Relaxed structures: Cd8SSe7

In Cd8SSe7, every Cd atom was replaced by Zn or Hg. Each began in the structure of Cd8SSe7, and the atoms and the lattice relaxed within its symmetry.

Cd8SSe7 (P3m1), relaxed in LDA (CP2K):
{"group": "P3m1", "cell": {"a": 4.247, "c": 27.812}, "sites": [["Cd", "1a", 0, 0, 0.1222], ["Cd", "1a", 0, 0, 0.3746], ["Cd", "1a", 0, 0, 0.6269], ["Cd", "1a", 0, 0, 0.8793], ["Cd", "1c", "2/3", "1/3", 0.2484], ["Cd", "1c", "2/3", "1/3", 0.5007], ["Cd", "1c", "2/3", "1/3", 0.7531], ["Cd", "1c", "2/3", "1/3", 0.996], ["S", "1a", 0, 0, 0.9698], ["Se", "1a", 0, 0, 0.2163], ["Se", "1a", 0, 0, 0.4687], ["Se", "1a", 0, 0, 0.721], ["Se", "1c", "2/3", "1/3", 0.0902], ["Se", "1c", "2/3", "1/3", 0.3425], ["Se", "1c", "2/3", "1/3", 0.5948], ["Se", "1c", "2/3", "1/3", 0.8472]]}

Zn8SSe7 (P3m1), relaxed in r2SCAN (our DFT code):
{"group": "P3m1", "cell": {"a": 3.976, "c": 26.124}, "sites": [["S", "1a", 0, 0, 0.9692], ["Se", "1a", 0, 0, 0.2162], ["Se", "1a", 0, 0, 0.4686], ["Se", "1a", 0, 0, 0.721], ["Se", "1c", "2/3", "1/3", 0.0901], ["Se", "1c", "2/3", "1/3", 0.3424], ["Se", "1c", "2/3", "1/3", 0.5948], ["Se", "1c", "2/3", "1/3", 0.8472], ["Zn", "1a", 0, 0, 0.1223], ["Zn", "1a", 0, 0, 0.3746], ["Zn", "1a", 0, 0, 0.627], ["Zn", "1a", 0, 0, 0.8797], ["Zn", "1c", "2/3", "1/3", 0.2484], ["Zn", "1c", "2/3", "1/3", 0.5008], ["Zn", "1c", "2/3", "1/3", 0.7532], ["Zn", "1c", "2/3", "1/3", 0.9958]]}

Zn8SSe7 (P3m1), relaxed in LDA (CP2K):
{"group": "P3m1", "cell": {"a": 3.919, "c": 25.781}, "sites": [["S", "1a", 0, 0, 0.9694], ["Se", "1a", 0, 0, 0.2161], ["Se", "1a", 0, 0, 0.4686], ["Se", "1a", 0, 0, 0.7211], ["Se", "1c", "2/3", "1/3", 0.0899], ["Se", "1c", "2/3", "1/3", 0.3423], ["Se", "1c", "2/3", "1/3", 0.5948], ["Se", "1c", "2/3", "1/3", 0.8473], ["Zn", "1a", 0, 0, 0.1222], ["Zn", "1a", 0, 0, 0.3746], ["Zn", "1a", 0, 0, 0.6272], ["Zn", "1a", 0, 0, 0.8799], ["Zn", "1c", "2/3", "1/3", 0.2484], ["Zn", "1c", "2/3", "1/3", 0.5009], ["Zn", "1c", "2/3", "1/3", 0.7534], ["Zn", "1c", "2/3", "1/3", 0.9957]]}
